Relaxed structures: In8TeS2Se5

One point defect at a time was put into a sheet of In8TeS2Se5: Se-on-S antisite (site 2 of 2); In vacancy (site 1 of 8). The perfect cell has 32 atoms. Its lattice was held, and the atoms relaxed.

A sheet of In8TeS2Se5, relaxed in r2SCAN:
32
Lattice="4.0399 13.9413 0 -8.0797 0 0 0 0 18.6684" pbc="T T F"
Se -6.06 3.352 6.531
Se -2.02 3.352 6.531
Se -4.04 6.908 6.562
Se 0 6.908 6.562
Se -4.04 13.757 6.621
Se 0 13.757 6.621
S -2.02 10.344 6.824
S 2.02 10.344 6.824
In -6.06 1.035 7.838
In -2.02 1.035 7.838
In -4.04 4.541 7.777
In 0 4.541 7.777
In -2.02 8.03 7.866
In 2.02 8.03 7.866
In -4.04 11.45 7.931
In 0 11.45 7.931
In -6.06 1.141 10.631
In -2.02 1.141 10.631
In -4.04 4.527 10.573
In 0 4.527 10.573
In -2.02 7.958 10.661
In 2.02 7.958 10.661
In -4.04 11.446 10.731
In 0 11.446 10.731
S -6.06 3.443 11.683
S -2.02 3.443 11.683
Se -4.04 6.793 11.918
Se 0 6.793 11.918
Se -2.02 10.253 11.967
Se 2.02 10.253 11.967
Te -4.04 13.885 12.175
Te 0 13.885 12.175

A sheet of In8TeS2Se5, relaxed in PBEsol:
32
Lattice="3.9994 13.8017 0 -7.9988 0 0 0 0 18.6684" pbc="T T F"
Se -5.999 3.32 6.525
Se -2 3.32 6.525
Se -3.999 6.838 6.559
Se 0 6.838 6.559
Se -3.999 13.618 6.611
Se 0 13.618 6.611
S -2 10.24 6.81
S 2 10.24 6.81
In -5.999 1.026 7.847
In -2 1.026 7.847
In -3.999 4.495 7.794
In 0 4.495 7.794
In -2 7.95 7.879
In 2 7.95 7.879
In -3.999 11.334 7.939
In 0 11.334 7.939
In -5.999 1.13 10.616
In -2 1.13 10.616
In -3.999 4.479 10.568
In 0 4.479 10.568
In -2 7.88 10.652
In 2 7.88 10.652
In -3.999 11.332 10.716
In 0 11.332 10.716
S -5.999 3.406 11.699
S -2 3.406 11.699
Se -3.999 6.725 11.928
Se 0 6.725 11.928
Se -2 10.153 11.975
Se 2 10.153 11.975
Te -3.999 13.745 12.17
Te 0 13.745 12.17

A neutral Se-on-S antisite (site 2 of 2) in a sheet of In8TeS2Se5, 32-atom cell, relaxed in r2SCAN:
32
Lattice="4.0399 13.9413 0 -8.0797 0 0 0 0 18.6684" pbc="T T F"
Se -6.06 3.351 6.548
Se -2.02 3.352 6.533
Se -4.04 6.905 6.551
Se 0 6.905 6.551
Se -4.041 13.762 6.621
Se 0.001 13.762 6.621
S -2.02 10.349 6.802
S 2.02 10.342 6.806
In -6.06 1.029 7.846
In -2.02 1.038 7.844
In -4.035 4.546 7.782
In -0.005 4.546 7.782
In -2.02 8.037 7.846
In 2.02 8.029 7.851
In -4.041 11.448 7.916
In 0.001 11.448 7.916
In -6.06 1.098 10.639
In -2.02 1.143 10.637
In -4.016 4.544 10.576
In -0.024 4.544 10.576
In -2.02 7.982 10.64
In 2.02 7.952 10.645
In -4.048 11.436 10.716
In 0.008 11.436 10.716
S -2.02 3.444 11.694
Se -6.06 3.443 11.853
Se -4.027 6.818 11.906
Se -0.013 6.818 11.906
Se 2.02 10.24 11.956
Se -2.02 10.265 11.956
Te -4.051 13.858 12.174
Te 0.011 13.858 12.174

A neutral Se-on-S antisite (site 2 of 2) in a sheet of In8TeS2Se5, 32-atom cell, relaxed in PBEsol:
32
Lattice="3.9994 13.8017 0 -7.9988 0 0 0 0 18.6684" pbc="T T F"
Se -5.999 3.32 6.542
Se -2 3.32 6.525
Se -3.999 6.835 6.547
Se 0 6.835 6.547
Se -4.001 13.623 6.61
Se 0.002 13.623 6.61
S -2 10.246 6.79
S 2 10.238 6.793
In -3.994 4.501 7.798
In -0.005 4.501 7.798
In -5.999 1.02 7.853
In -2 1.029 7.852
In 2 7.949 7.865
In -2 7.957 7.86
In -4.001 11.331 7.925
In 0.001 11.331 7.925
In -5.999 1.086 10.622
In -2 1.133 10.621
In -3.975 4.496 10.571
In -0.025 4.496 10.571
In -2 7.905 10.632
In 2 7.873 10.637
In -4.008 11.322 10.701
In 0.008 11.322 10.701
S -2 3.407 11.71
Se -5.999 3.404 11.865
Se -3.986 6.749 11.918
Se -0.013 6.749 11.918
Se 2 10.139 11.965
Se -2 10.167 11.965
Te -4.011 13.72 12.169
Te 0.012 13.72 12.169

A neutral In vacancy (site 1 of 8) in a sheet of In8TeS2Se5, 32-atom cell, spin-polarized, relaxed in r2SCAN:
31
Lattice="4.0399 13.9413 0 -8.0797 0 0 0 0 18.6684" pbc="T T F"
Se -4.053 0.058 6.507
Se 0.013 0.058 6.507
S 2.02 10.433 6.546
Se -2.02 3.634 6.64
Se -6.06 3.549 6.667
S -2.02 10.332 6.717
Se -4.413 7.189 7.639
Se 0.373 7.189 7.639
In -4.147 11.545 7.568
In 0.107 11.545 7.568
In -6.06 1.143 7.841
In -2.02 1.187 7.788
In -2.02 8.234 8.047
In -4.054 4.554 8.064
In 0.014 4.554 8.064
In 2.02 7.702 9.881
In -4.035 11.431 10.345
In -0.005 11.431 10.345
In -6.06 1.024 10.646
In -2.02 1.088 10.61
In -4.037 4.288 10.825
In -0.003 4.288 10.825
In -2.02 7.799 10.916
Se 2.02 9.951 11.255
Se -2.02 10.285 11.689
Se -4.242 6.743 11.768
Se 0.202 6.743 11.768
S -6.06 3.22 11.934
S -2.02 3.259 11.96
Te -4.074 13.678 12.079
Te 0.034 13.678 12.079

A neutral In vacancy (site 1 of 8) in a sheet of In8TeS2Se5, 32-atom cell, spin-polarized, relaxed in PBEsol:
31
Lattice="3.9994 13.8017 0 -7.9988 0 0 0 0 18.6684" pbc="T T F"
Se -4.007 0.054 6.497
Se 0.008 0.054 6.497
Se -2 3.603 6.631
S 2 10.257 6.597
Se -5.999 3.507 6.658
S -2 10.229 6.718
Se -4.399 7.13 7.625
Se 0.4 7.13 7.625
In -4.107 11.428 7.584
In 0.108 11.428 7.584
In -2 1.183 7.798
In -5.999 1.125 7.85
In -4.015 4.514 8.07
In 0.016 4.514 8.07
In -2 8.146 8.06
In 2 7.639 9.86
In -4.003 11.324 10.341
In 0.004 11.324 10.341
In -5.999 1.009 10.632
In -2 1.085 10.595
In -3.998 4.242 10.812
In -0.001 4.242 10.812
In -2 7.716 10.904
Se 2 9.848 11.282
Se -2 10.193 11.687
Se -4.221 6.685 11.762
Se 0.221 6.685 11.762
S -5.999 3.179 11.942
S -2 3.226 11.969
Te -4.037 13.545 12.081
Te 0.037 13.545 12.081
